VRu2Si (P4/mmm)

VRu2Si was modelled from WRu2Si (P4/mmm) by replacing W by V.

The geometry is from r2SCAN (our DFT code, 500 eV cutoff) under symmetry constraints. Values from PBEsol (our DFT code) follow a separate relaxation.

Computing times, on virtual CPUs of a shared AMD EPYC server
Method | k-points | One run
r2SCAN (our DFT code) | 14×14×6 | 27 s on 1 CPU
PBEsol (our DFT code) | 14×14×6 | 20 s on 1 CPU
rSCAN (VASP) | 14×14×6 | not given
SCAN+rVV10 (VASP) | 14×14×6 | not given
HSE06 (our DFT code) | 11×11×5 | 47 s on 2 CPUs
RPA@r2SCAN (VASP) | n/a | not given
One run is the wall time to compute the 4-atom cell from scratch, at fixed geometry with those k-points, plus any analysis of its bands, orbitals and charges, which differs between methods. The RPA's time for a cell covers about twenty starts of its program, on the primitive cell and several k-meshes, which count as one run.

The plasma energy is the unscreened one, from the bands' slopes on the Fermi surface, which was sampled on a fine grid of its own, and not on the k-mesh. It is not the plasmon's energy, which is shifted by transitions between bands. Among metals that have been measured, Drude fits to optical data mostly come within 10% of such values for simple and noble metals. They are up to about 40% lower for transition metals and their compounds, and lower still for strongly correlated ones. The mean over directions is a root mean square, and can be far from the value in any one direction: here the values in the basal plane and along c differ by a factor of up to 2.1. The product ρλ of resistivity and mean free path follows from the Fermi surface alone, which was sampled on a fine grid of its own, and not on the k-mesh. It assumes one mean free path λ for all electrons, and gives neither ρ nor λ by itself. The smaller it is, the less resistivity a thin film's or wire's surfaces add. As a guide to real films it is rough: among metals that have been measured, fits to resistivity against thickness match it for some, and are larger for most, at times tenfold. The mean over directions is a harmonic one, and can be far from the value in any one direction: here the values in the basal plane and along c differ by a factor of up to 5.1.

{"space_group": "P4/mmm (No. 123)", "abc_angstrom": [2.919, 2.919, 5.998], "angles": [90, 90, 90], "sites": [["Si", "1d", 0.5, 0.5, 0.5], ["Ru", "2g", 0, 0, 0.2646], ["V", "1c", 0.5, 0.5, 0]]}

At 0 K, PBEsol finds an imaginary vibration in a supercell of 200 atoms, which may only come from too few k-points. The RPA's numerical error is about 5 meV per atom in a crystal with a clear gap and 15 in one without, or at times three times that, so it doesn't resolve smaller differences. In RPA@r2SCAN (VASP), at the r2SCAN geometry, this crystal's formation energy from the elements is −0.508 eV/atom.

Property | r2SCAN | PBEsol
Formation energy (eV/atom) | −0.552 | −0.544
Volume per atom (Å³) | 12.77 | 12.65
Drude plasma energy (mean over directions), in eV | 5.06 | 5.04
Resistivity times mean free path, ρλ (mean over directions), in 10⁻¹⁶ Ω m² | 9.42 | 9.26

It has no band gap in r2SCAN, and the states at the Fermi level are mainly V d and Ru d. It has none in HSE06 either.